Orthorhombic TiMoSi2 from first principles

TiMoSi2 was derived from TiVSi2 (Immm; itself made from TiSi by substitution) by replacing V by Mo.

The geometry is from PBEsol (our DFT code, 420 eV cutoff) under symmetry constraints.

Computing times, on virtual CPUs of a shared AMD EPYC server
Method | k-points | One run
PBEsol (our DFT code) | 13×13×13 | 39 s on 1 CPU
r2SCAN (our DFT code) | 13×13×13 | 54 s on 1 CPU
OFR2 (VASP) | 13×13×13 | not given
HSE06 (our DFT code) | 11×11×11 | 34 s on 6 CPUs
HSE12+SOC (our DFT code) | 11×11×11 | 1.9 min on 16 CPUs
RPA@r2SCAN (VASP) | n/a | not given
One run is the wall time to compute the 4-atom cell from scratch, at fixed geometry with those k-points, plus any analysis of its bands, orbitals and charges, which differs between methods. The RPA's time for a cell covers about twenty starts of its program, on the primitive cell and several k-meshes, which count as one run.

A machine-learned potential finds that this structure, once disturbed, distorts and gains at least 52 meV per atom. The plasma energy is the unscreened one, from the bands' slopes on the Fermi surface, which was sampled on a fine grid of its own, and not on the k-mesh. It is not the plasmon's energy, which is shifted by transitions between bands. Among metals that have been measured, Drude fits to optical data mostly come within 10% of such values for simple and noble metals. They are up to about 40% lower for transition metals and their compounds, and lower still for strongly correlated ones. The mean over directions is a root mean square. The product ρλ of resistivity and mean free path follows from the Fermi surface alone, which was sampled on a fine grid of its own, and not on the k-mesh. It assumes one mean free path λ for all electrons, and gives neither ρ nor λ by itself. The smaller it is, the less resistivity a thin film's or wire's surfaces add. As a guide to real films it is rough: among metals that have been measured, fits to resistivity against thickness match it for some, and are larger for most, at times tenfold. The mean over directions is a harmonic one.

The crystal is orthorhombic (Immm). Its primitive cell in fractional coordinates:
a, b, c = 4.693, 4.693, 4.693 Å; α, β, γ = 137.82°, 123.97°, 72.56°
Si 0.2479 0.2479 0
Si 0.7521 0.7521 0
Ti 0 0.5 0.5
Mo 0.5 0 0.5

At 0 K, PBEsol finds it unstable, with imaginary vibration at the zone centre (down to 72i cm⁻¹). The RPA's numerical error is about 5 meV per atom in a crystal with a clear gap and 15 in one without, or at times three times that, so it doesn't resolve smaller differences. In RPA@r2SCAN (VASP), at the PBEsol geometry and so with some strain energy, this crystal's formation energy from the elements is −0.276 eV/atom.

Property | PBEsol
Formation energy (eV/atom) | −0.428
Volume per atom (Å³) | 14.08
Drude plasma energy (mean over directions), in eV | 5.60
Resistivity times mean free path, ρλ (mean over directions), in 10⁻¹⁶ Ω m² | 8.86

It has no band gap in PBEsol, and the states at the Fermi level are mainly Ti d and Mo d. It has none in HSE06 or HSE12+SOC either. Local-orbital rev-vdW-DF2 in the program CP2K disagrees on the formation energy, giving −0.302 eV/atom.